Relaxed structures: MgCu2O3

In MgCu2O3, one O atom in 24 (4-fold site) was replaced by N or F. All runs used one cell of 48 atoms, in which the atoms and the lattice relaxed.

MgCu2O3 (Pmmn), relaxed in r2SCAN+rVV10:
{"group": "Pmmn", "origin": 2, "cell": {"a": 4.012, "b": 9.303, "c": 3.152}, "sites": [["Cu", "4e", 0.25, 0.5867, 0.1634], ["Mg", "2a", 0.25, 0.25, 0.3769], ["O", "2b", 0.25, 0.75, 0.5229], ["O", "4e", 0.25, 0.0963, 0.8802]]}

MgCu2O3 (Pmmn), relaxed in HSE06:
{"group": "Pmmn", "origin": 2, "cell": {"a": 4.014, "b": 9.383, "c": 3.207}, "sites": [["Cu", "4e", 0.25, 0.5877, 0.1506], ["Mg", "2a", 0.25, 0.25, 0.3905], ["O", "2b", 0.25, 0.75, 0.5003], ["O", "4e", 0.25, 0.0965, 0.8916]]}

MgCu2O3 (Pmmn), relaxed in HISS:
{"group": "Pmmn", "origin": 2, "cell": {"a": 3.99, "b": 9.348, "c": 3.19}, "sites": [["Cu", "4e", 0.25, 0.5879, 0.1508], ["Mg", "2a", 0.25, 0.25, 0.3901], ["O", "2b", 0.25, 0.75, 0.5014], ["O", "4e", 0.25, 0.0959, 0.8896]]}

N substituting for O (4-fold site) in MgCu2O3 (Pmmn), 1 in 24, relaxed in r2SCAN:
{"group": "Amm2", "cell": {"a": 9.332, "b": 8.055, "c": 12.699}, "sites": [["Cu", "4c", 0.335, 0, 0.5386], ["Cu", "4c", 0.3359, 0, 0.7901], ["Cu", "4c", 0.341, 0, 0.044], ["Cu", "4c", 0.3436, 0, 0.282], ["Cu", "8f", 0.1626, 0.2493, 0.2109], ["Cu", "8f", 0.1641, 0.25, 0.9602], ["Mg", "2a", 0, 0, 0.095], ["Mg", "2a", 0, 0, 0.3464], ["Mg", "2a", 0, 0, 0.5958], ["Mg", "2a", 0, 0, 0.8472], ["Mg", "4e", 0.5, 0.244, 0.6542], ["Mg", "4e", 0.5, 0.2499, 0.9045], ["N", "2b", 0.5, 0, 0.134], ["O", "2b", 0.5, 0, 0.3796], ["O", "2b", 0.5, 0, 0.6265], ["O", "2b", 0.5, 0, 0.8755], ["O", "4c", 0.1521, 0, 0.4719], ["O", "4c", 0.153, 0, 0.7221], ["O", "4c", 0.1532, 0, 0.221], ["O", "4c", 0.155, 0, 0.9713], ["O", "4d", 0, 0.2499, 0.122], ["O", "4d", 0, 0.25, 0.872], ["O", "8f", 0.3458, 0.2449, 0.7789], ["O", "8f", 0.3472, 0.2419, 0.0281]]}

N substituting for O (4-fold site) in MgCu2O3 (Pmmn), 1 in 24, relaxed in PBEsol:
{"group": "Amm2", "cell": {"a": 9.311, "b": 8.054, "c": 12.733}, "sites": [["Cu", "4c", 0.3345, 0, 0.5386], ["Cu", "4c", 0.3354, 0, 0.7904], ["Cu", "4c", 0.3406, 0, 0.0447], ["Cu", "4c", 0.3441, 0, 0.2808], ["Cu", "8f", 0.163, 0.2493, 0.2108], ["Cu", "8f", 0.1646, 0.25, 0.4601], ["Mg", "2a", 0, 0, 0.0945], ["Mg", "2a", 0, 0, 0.3459], ["Mg", "2a", 0, 0, 0.5955], ["Mg", "2a", 0, 0, 0.847], ["Mg", "4e", 0.5, 0.2435, 0.6547], ["Mg", "4e", 0.5, 0.25, 0.4049], ["N", "2b", 0.5, 0, 0.1336], ["O", "2b", 0.5, 0, 0.3777], ["O", "2b", 0.5, 0, 0.6242], ["O", "2b", 0.5, 0, 0.8742], ["O", "4c", 0.1525, 0, 0.4722], ["O", "4c", 0.1533, 0, 0.7224], ["O", "4c", 0.1535, 0, 0.2212], ["O", "4c", 0.1557, 0, 0.9716], ["O", "4d", 0, 0.2499, 0.1237], ["O", "4d", 0, 0.25, 0.8738], ["O", "8f", 0.3455, 0.2451, 0.7786], ["O", "8f", 0.3469, 0.242, 0.028]]}

N substituting for O (4-fold site) in MgCu2O3 (Pmmn), 1 in 24, relaxed in r2SCAN+rVV10:
{"group": "Amm2", "cell": {"a": 9.273, "b": 8.048, "c": 12.592}, "sites": [["Cu", "4c", 0.3349, 0, 0.5399], ["Cu", "4c", 0.3355, 0, 0.7917], ["Cu", "4c", 0.3406, 0, 0.0455], ["Cu", "4c", 0.3435, 0, 0.2834], ["Cu", "8f", 0.1629, 0.2493, 0.2094], ["Cu", "8f", 0.1644, 0.2499, 0.4587], ["Mg", "2a", 0, 0, 0.0929], ["Mg", "2a", 0, 0, 0.3444], ["Mg", "2a", 0, 0, 0.5939], ["Mg", "2a", 0, 0, 0.8452], ["Mg", "4e", 0.5, 0.2439, 0.6562], ["Mg", "4e", 0.5, 0.2499, 0.9065], ["N", "2b", 0.5, 0, 0.1371], ["O", "2b", 0.5, 0, 0.3829], ["O", "2b", 0.5, 0, 0.6293], ["O", "2b", 0.5, 0, 0.8785], ["O", "4c", 0.1527, 0, 0.4699], ["O", "4c", 0.1536, 0, 0.7201], ["O", "4c", 0.1537, 0, 0.2191], ["O", "4c", 0.1557, 0, 0.9693], ["O", "4d", 0, 0.2499, 0.8691], ["O", "4d", 0, 0.2499, 0.119], ["O", "8f", 0.3452, 0.2449, 0.7809], ["O", "8f", 0.3466, 0.2421, 0.0302]]}

N substituting for O (4-fold site) in MgCu2O3 (Pmmn), 1 in 24, relaxed in HSE06:
{"group": "Amm2", "cell": {"a": 9.337, "b": 8.125, "c": 12.776}, "sites": [["Cu", "4c", 0.3338, 0, 0.5369], ["Cu", "4c", 0.3387, 0, 0.785], ["Cu", "4c", 0.34, 0, 0.2834], ["Cu", "4c", 0.3417, 0, 0.04], ["Cu", "8f", 0.1623, 0.2479, 0.2133], ["Cu", "8f", 0.1645, 0.2495, 0.4629], ["Mg", "2a", 0, 0, 0.0979], ["Mg", "2a", 0, 0, 0.3499], ["Mg", "2a", 0, 0, 0.5984], ["Mg", "2a", 0, 0, 0.8504], ["Mg", "4e", 0.5, 0.2432, 0.6507], ["Mg", "4e", 0.5, 0.2485, 0.4017], ["N", "2b", 0.5, 0, 0.128], ["O", "2b", 0.5, 0, 0.376], ["O", "2b", 0.5, 0, 0.6238], ["O", "2b", 0.5, 0, 0.869], ["O", "4c", 0.1505, 0, 0.4742], ["O", "4c", 0.1527, 0, 0.223], ["O", "4c", 0.1532, 0, 0.7243], ["O", "4c", 0.1539, 0, 0.9726], ["O", "4d", 0, 0.2494, 0.126], ["O", "4d", 0, 0.2495, 0.3766], ["O", "8f", 0.3455, 0.2314, 0.7772], ["O", "8f", 0.3483, 0.23, 0.026]]}

N substituting for O (4-fold site) in MgCu2O3 (Pmmn), 1 in 24, relaxed in HISS:
{"group": "Amm2", "cell": {"a": 9.285, "b": 8.119, "c": 12.701}, "sites": [["Cu", "4c", 0.3343, 0, 0.5371], ["Cu", "4c", 0.3388, 0, 0.2854], ["Cu", "4c", 0.3388, 0, 0.7842], ["Cu", "4c", 0.3419, 0, 0.0393], ["Cu", "8f", 0.1624, 0.2475, 0.2134], ["Cu", "8f", 0.1647, 0.2492, 0.4631], ["Mg", "2a", 0, 0, 0.0984], ["Mg", "2a", 0, 0, 0.3501], ["Mg", "2a", 0, 0, 0.5984], ["Mg", "2a", 0, 0, 0.8508], ["Mg", "4e", 0.5, 0.243, 0.6499], ["Mg", "4e", 0.5, 0.2475, 0.4013], ["N", "2b", 0.5, 0, 0.1265], ["O", "2b", 0.5, 0, 0.3774], ["O", "2b", 0.5, 0, 0.6258], ["O", "2b", 0.5, 0, 0.8672], ["O", "4c", 0.1506, 0, 0.4739], ["O", "4c", 0.1531, 0, 0.2223], ["O", "4c", 0.1537, 0, 0.7248], ["O", "4c", 0.1542, 0, 0.9721], ["O", "4d", 0, 0.2491, 0.3772], ["O", "4d", 0, 0.2491, 0.1261], ["O", "8f", 0.3448, 0.226, 0.7771], ["O", "8f", 0.3479, 0.2261, 0.0258]]}

F substituting for O (4-fold site) in MgCu2O3 (Pmmn), 1 in 24, relaxed in r2SCAN:
{"group": "Amm2", "cell": {"a": 9.426, "b": 8.039, "c": 12.685}, "sites": [["Cu", "4c", 0.3323, 0, 0.294], ["Cu", "4c", 0.337, 0, 0.5411], ["Cu", "4c", 0.3378, 0, 0.0212], ["Cu", "4c", 0.3384, 0, 0.7896], ["Cu", "8f", 0.1615, 0.2492, 0.9623], ["Cu", "8f", 0.1633, 0.2499, 0.7114], ["F", "2b", 0.5, 0, 0.1374], ["Mg", "2a", 0, 0, 0.0981], ["Mg", "2a", 0, 0, 0.3472], ["Mg", "2a", 0, 0, 0.5972], ["Mg", "2a", 0, 0, 0.8463], ["Mg", "4e", 0.5, 0.2465, 0.6532], ["Mg", "4e", 0.5, 0.2467, 0.4023], ["O", "2b", 0.5, 0, 0.3764], ["O", "2b", 0.5, 0, 0.6289], ["O", "2b", 0.5, 0, 0.885], ["O", "4c", 0.1445, 0, 0.9721], ["O", "4c", 0.153, 0, 0.2235], ["O", "4c", 0.1536, 0, 0.7223], ["O", "4c", 0.1538, 0, 0.4732], ["O", "4d", 0, 0.2484, 0.3726], ["O", "4d", 0, 0.2497, 0.6237], ["O", "8f", 0.3483, 0.2498, 0.2766], ["O", "8f", 0.349, 0.2473, 0.0261]]}

F substituting for O (4-fold site) in MgCu2O3 (Pmmn), 1 in 24, relaxed in PBEsol:
{"group": "Amm2", "cell": {"a": 9.402, "b": 8.036, "c": 12.732}, "sites": [["Cu", "4c", 0.3319, 0, 0.2941], ["Cu", "4c", 0.3365, 0, 0.5411], ["Cu", "4c", 0.3379, 0, 0.7902], ["Cu", "4c", 0.3382, 0, 0.0204], ["Cu", "8f", 0.1621, 0.2492, 0.9623], ["Cu", "8f", 0.1638, 0.2499, 0.7114], ["F", "2b", 0.5, 0, 0.1362], ["Mg", "2a", 0, 0, 0.0981], ["Mg", "2a", 0, 0, 0.3469], ["Mg", "2a", 0, 0, 0.5968], ["Mg", "2a", 0, 0, 0.8459], ["Mg", "4e", 0.5, 0.2464, 0.4025], ["Mg", "4e", 0.5, 0.2465, 0.6533], ["O", "2b", 0.5, 0, 0.3746], ["O", "2b", 0.5, 0, 0.6267], ["O", "2b", 0.5, 0, 0.8833], ["O", "4c", 0.1445, 0, 0.9724], ["O", "4c", 0.1533, 0, 0.2239], ["O", "4c", 0.1542, 0, 0.7227], ["O", "4c", 0.1543, 0, 0.4735], ["O", "4d", 0, 0.2483, 0.3746], ["O", "4d", 0, 0.2497, 0.6257], ["O", "8f", 0.3479, 0.2498, 0.7764], ["O", "8f", 0.3487, 0.2468, 0.0256]]}

F substituting for O (4-fold site) in MgCu2O3 (Pmmn), 1 in 24, relaxed in r2SCAN+rVV10:
{"group": "Amm2", "cell": {"a": 9.363, "b": 8.03, "c": 12.579}, "sites": [["Cu", "4c", 0.3316, 0, 0.2961], ["Cu", "4c", 0.3362, 0, 0.0252], ["Cu", "4c", 0.3365, 0, 0.5429], ["Cu", "4c", 0.3378, 0, 0.7914], ["Cu", "8f", 0.1619, 0.2491, 0.9604], ["Cu", "8f", 0.1637, 0.2499, 0.7095], ["F", "2b", 0.5, 0, 0.1393], ["Mg", "2a", 0, 0, 0.0957], ["Mg", "2a", 0, 0, 0.3448], ["Mg", "2a", 0, 0, 0.5947], ["Mg", "2a", 0, 0, 0.8435], ["Mg", "4e", 0.5, 0.2464, 0.6555], ["Mg", "4e", 0.5, 0.2472, 0.4047], ["O", "2b", 0.5, 0, 0.3797], ["O", "2b", 0.5, 0, 0.6319], ["O", "2b", 0.5, 0, 0.8875], ["O", "4c", 0.1453, 0, 0.9694], ["O", "4c", 0.1539, 0, 0.2211], ["O", "4c", 0.1544, 0, 0.7199], ["O", "4c", 0.1545, 0, 0.4708], ["O", "4d", 0, 0.2485, 0.3691], ["O", "4d", 0, 0.2498, 0.6203], ["O", "8f", 0.3476, 0.2495, 0.2789], ["O", "8f", 0.3481, 0.2477, 0.0287]]}
